Tetragonal Ba2CuCd4Al3 from first principles

Ba2CuCd4Al3 was modelled from Ba2AgIn4Al3 (P-4m2) by replacing In by Cd, then replacing Ag by Cu.

The geometry is from r2SCAN (our DFT code, 500 eV cutoff) under symmetry constraints. Values from PBEsol (our DFT code), the machine-learned potential MACE-MPA-0 and optPBE-vdW (VASP) follow a separate relaxation.

Computing times, on virtual CPUs of a shared AMD EPYC server
Method | k-points | One run
r2SCAN (our DFT code) | 6×6×3 | 71 s on 1 CPU
r2SCAN (VASP) | 6×6×3 | not given
PBEsol (our DFT code) | 6×6×3 | 45 s on 1 CPU
optPBE-vdW (VASP) | 6×6×3 | not given
LAK (VASP) | 6×6×3 | not given
HSE06 (our DFT code) | 6×6×3 | 69 s on 6 CPUs
MACE-MPA-0 | n/a | under 1 s on 1 CPU
One run is the wall time to compute the 10-atom cell from scratch, at fixed geometry with those k-points, plus any analysis of its bands, orbitals and charges, which differs between methods.

A machine-learned potential finds that this structure, once disturbed, distorts and gains at least 6 meV per atom. optPBE-vdW is a nonlocal van der Waals functional whose exchange was fitted to molecular dimers. The density of states is a broadened average over interpolated bands, and can be 20% or more from the value at the Fermi level itself.

Formation energy (eV/atom): r2SCAN gives −0.193, PBEsol gives −0.166, MACE-MPA-0 gives −0.160, optPBE-vdW gives −0.219
Volume per atom (Å³): r2SCAN gives 25.36, PBEsol gives 24.38, MACE-MPA-0 gives 25.91, optPBE-vdW gives 26.15
Density of states at E_F (states/eV per atom): r2SCAN gives 0.43, PBEsol gives 0.49, optPBE-vdW gives 0.52
Highest phonon at Γ (cm⁻¹): PBEsol gives 248, MACE-MPA-0 gives 206

It has no band gap in r2SCAN. It has none in HSE06 either.

At 0 K, PBEsol finds it unstable, with imaginary vibration at the zone centre (down to 30i cm⁻¹).

{"space_group": "P-4m2 (No. 115)", "abc_angstrom": [4.792, 4.792, 11.045], "angles": [90, 90, 90], "sites": [["Al", "1b", 0.5, 0.5, 0], ["Al", "2g", 0.5, 0, 0.3654], ["Cu", "1a", 0, 0, 0], ["Cd", "1c", 0.5, 0.5, 0.5], ["Cd", "1d", 0, 0, 0.5], ["Cd", "2g", 0.5, 0, 0.1153], ["Ba", "2g", 0, 0.5, 0.2431]]}